Relaxed structures: InAlPAs

In InAlPAs, every In atom was replaced by Sc, Y or Tl. Each began in the structure of InAlPAs, and the atoms and the lattice relaxed within its symmetry.

InAlPAs (P3m1), relaxed in LDA (VASP):
{"group": "P3m1", "cell": {"a": 4.044, "c": 13.324}, "sites": [["Al", "1a", 0, 0, 0.2499], ["Al", "1a", 0, 0, 0.7489], ["As", "1a", 0, 0, 0.9318], ["As", "1c", "2/3", "1/3", 0.6907], ["In", "1c", "2/3", "1/3", 0.0087], ["In", "1c", "2/3", "1/3", 0.4946], ["P", "1a", 0, 0, 0.4269], ["P", "1c", "2/3", "1/3", 0.1985]]}

InAlPAs (P3m1), relaxed in WC (SIESTA):
{"group": "P3m1", "cell": {"a": 4.096, "c": 13.492}, "sites": [["Al", "1a", 0, 0, 0.2498], ["Al", "1a", 0, 0, 0.7488], ["As", "1a", 0, 0, 0.9316], ["As", "1c", "2/3", "1/3", 0.691], ["In", "1c", "2/3", "1/3", 0.0088], ["In", "1c", "2/3", "1/3", 0.4946], ["P", "1a", 0, 0, 0.4265], ["P", "1c", "2/3", "1/3", 0.1989]]}

ScAlPAs (P3m1), relaxed in PBEsol (our DFT code):
{"group": "P3m1", "cell": {"a": 4.069, "c": 13.427}, "sites": [["Al", "1a", 0, 0, 0.2525], ["Al", "1a", 0, 0, 0.7488], ["As", "1a", 0, 0, 0.9318], ["As", "1c", "2/3", "1/3", 0.6888], ["P", "1a", 0, 0, 0.4283], ["P", "1c", "2/3", "1/3", 0.2012], ["Sc", "1c", "2/3", "1/3", 0.0083], ["Sc", "1c", "2/3", "1/3", 0.4903]]}

ScAlPAs (P3m1), relaxed in LDA (VASP):
{"group": "P3m1", "cell": {"a": 4.044, "c": 13.326}, "sites": [["Al", "1a", 0, 0, 0.2524], ["Al", "1a", 0, 0, 0.7486], ["As", "1a", 0, 0, 0.9321], ["As", "1c", "2/3", "1/3", 0.6884], ["P", "1a", 0, 0, 0.4286], ["P", "1c", "2/3", "1/3", 0.2012], ["Sc", "1c", "2/3", "1/3", 0.0083], ["Sc", "1c", "2/3", "1/3", 0.4902]]}

ScAlPAs (P3m1), relaxed in WC (SIESTA):
{"group": "P3m1", "cell": {"a": 4.088, "c": 13.402}, "sites": [["Al", "1a", 0, 0, 0.2525], ["Al", "1a", 0, 0, 0.7485], ["As", "1a", 0, 0, 0.933], ["As", "1c", "2/3", "1/3", 0.6881], ["P", "1a", 0, 0, 0.4295], ["P", "1c", "2/3", "1/3", 0.201], ["Sc", "1c", "2/3", "1/3", 0.008], ["Sc", "1c", "2/3", "1/3", 0.4894]]}

YAlPAs (P3m1), relaxed in PBEsol (our DFT code):
{"group": "P3m1", "cell": {"a": 4.164, "c": 14.062}, "sites": [["Al", "1a", 0, 0, 0.2527], ["Al", "1a", 0, 0, 0.7499], ["As", "1a", 0, 0, 0.9239], ["As", "1c", "2/3", "1/3", 0.6951], ["P", "1a", 0, 0, 0.4197], ["P", "1c", "2/3", "1/3", 0.2057], ["Y", "1c", "2/3", "1/3", 0.0096], ["Y", "1c", "2/3", "1/3", 0.4933]]}

YAlPAs (P3m1), relaxed in LDA (VASP):
{"group": "P3m1", "cell": {"a": 4.134, "c": 13.986}, "sites": [["Al", "1a", 0, 0, 0.2526], ["Al", "1a", 0, 0, 0.7498], ["As", "1a", 0, 0, 0.9239], ["As", "1c", "2/3", "1/3", 0.6949], ["P", "1a", 0, 0, 0.4197], ["P", "1c", "2/3", "1/3", 0.2057], ["Y", "1c", "2/3", "1/3", 0.0099], ["Y", "1c", "2/3", "1/3", 0.4936]]}

YAlPAs (P3m1), relaxed in WC (SIESTA):
{"group": "P3m1", "cell": {"a": 4.182, "c": 14.05}, "sites": [["Al", "1a", 0, 0, 0.2527], ["Al", "1a", 0, 0, 0.7497], ["As", "1a", 0, 0, 0.9249], ["As", "1c", "2/3", "1/3", 0.6944], ["P", "1a", 0, 0, 0.4208], ["P", "1c", "2/3", "1/3", 0.2054], ["Y", "1c", "2/3", "1/3", 0.0094], ["Y", "1c", "2/3", "1/3", 0.4928]]}

TlAlPAs (P3m1), relaxed in r2SCAN (our DFT code):
{"group": "P3m1", "cell": {"a": 4.12, "c": 13.635}, "sites": [["Al", "1a", 0, 0, 0.2501], ["Al", "1a", 0, 0, 0.7484], ["As", "1a", 0, 0, 0.9282], ["As", "1c", "2/3", "1/3", 0.6934], ["P", "1a", 0, 0, 0.4238], ["P", "1c", "2/3", "1/3", 0.2008], ["Tl", "1c", "2/3", "1/3", 0.0096], ["Tl", "1c", "2/3", "1/3", 0.4957]]}

TlAlPAs (P3m1), relaxed in PBEsol (our DFT code):
{"group": "P3m1", "cell": {"a": 4.111, "c": 13.583}, "sites": [["Al", "1a", 0, 0, 0.2499], ["Al", "1a", 0, 0, 0.748], ["As", "1a", 0, 0, 0.9287], ["As", "1c", "2/3", "1/3", 0.6928], ["P", "1a", 0, 0, 0.4241], ["P", "1c", "2/3", "1/3", 0.2011], ["Tl", "1c", "2/3", "1/3", 0.0103], ["Tl", "1c", "2/3", "1/3", 0.4951]]}

TlAlPAs (P3m1), relaxed in LDA (VASP):
{"group": "P3m1", "cell": {"a": 4.084, "c": 13.494}, "sites": [["Al", "1a", 0, 0, 0.2498], ["Al", "1a", 0, 0, 0.7479], ["As", "1a", 0, 0, 0.9288], ["As", "1c", "2/3", "1/3", 0.6927], ["P", "1a", 0, 0, 0.4243], ["P", "1c", "2/3", "1/3", 0.2009], ["Tl", "1c", "2/3", "1/3", 0.0103], ["Tl", "1c", "2/3", "1/3", 0.4953]]}

TlAlPAs (P3m1), relaxed in WC (SIESTA):
{"group": "P3m1", "cell": {"a": 4.139, "c": 13.679}, "sites": [["Al", "1a", 0, 0, 0.2497], ["Al", "1a", 0, 0, 0.7479], ["As", "1a", 0, 0, 0.9285], ["As", "1c", "2/3", "1/3", 0.693], ["P", "1a", 0, 0, 0.4238], ["P", "1c", "2/3", "1/3", 0.2015], ["Tl", "1c", "2/3", "1/3", 0.0103], ["Tl", "1c", "2/3", "1/3", 0.4953]]}

TlAlPAs (P3m1), held on the lattice of InAlPAs, relaxed in r2SCAN (our DFT code):
{"group": "P3m1", "cell": {"a": 4.08, "c": 13.463}, "sites": [["Al", "1a", 0, 0, 0.2497], ["Al", "1a", 0, 0, 0.748], ["As", "1a", 0, 0, 0.928], ["As", "1c", "2/3", "1/3", 0.6935], ["P", "1a", 0, 0, 0.4238], ["P", "1c", "2/3", "1/3", 0.2012], ["Tl", "1c", "2/3", "1/3", 0.01], ["Tl", "1c", "2/3", "1/3", 0.496]]}

TlAlPAs (P3m1), held on the lattice of InAlPAs, relaxed in PBEsol (our DFT code):
{"group": "P3m1", "cell": {"a": 4.07, "c": 13.41}, "sites": [["Al", "1a", 0, 0, 0.2493], ["Al", "1a", 0, 0, 0.7475], ["As", "1a", 0, 0, 0.9285], ["As", "1c", "2/3", "1/3", 0.693], ["P", "1a", 0, 0, 0.4241], ["P", "1c", "2/3", "1/3", 0.2015], ["Tl", "1c", "2/3", "1/3", 0.0106], ["Tl", "1c", "2/3", "1/3", 0.4954]]}

TlAlPAs (P3m1), held on the lattice of InAlPAs, relaxed in LDA (VASP):
{"group": "P3m1", "cell": {"a": 4.044, "c": 13.324}, "sites": [["Al", "1a", 0, 0, 0.2492], ["Al", "1a", 0, 0, 0.7475], ["As", "1a", 0, 0, 0.9286], ["As", "1c", "2/3", "1/3", 0.6929], ["P", "1a", 0, 0, 0.4243], ["P", "1c", "2/3", "1/3", 0.2014], ["Tl", "1c", "2/3", "1/3", 0.0106], ["Tl", "1c", "2/3", "1/3", 0.4956]]}

TlAlPAs (P3m1), held on the lattice of InAlPAs, relaxed in WC (SIESTA):
{"group": "P3m1", "cell": {"a": 4.096, "c": 13.492}, "sites": [["Al", "1a", 0, 0, 0.2491], ["Al", "1a", 0, 0, 0.7474], ["As", "1a", 0, 0, 0.9283], ["As", "1c", "2/3", "1/3", 0.6933], ["P", "1a", 0, 0, 0.4239], ["P", "1c", "2/3", "1/3", 0.2019], ["Tl", "1c", "2/3", "1/3", 0.0107], ["Tl", "1c", "2/3", "1/3", 0.4955]]}
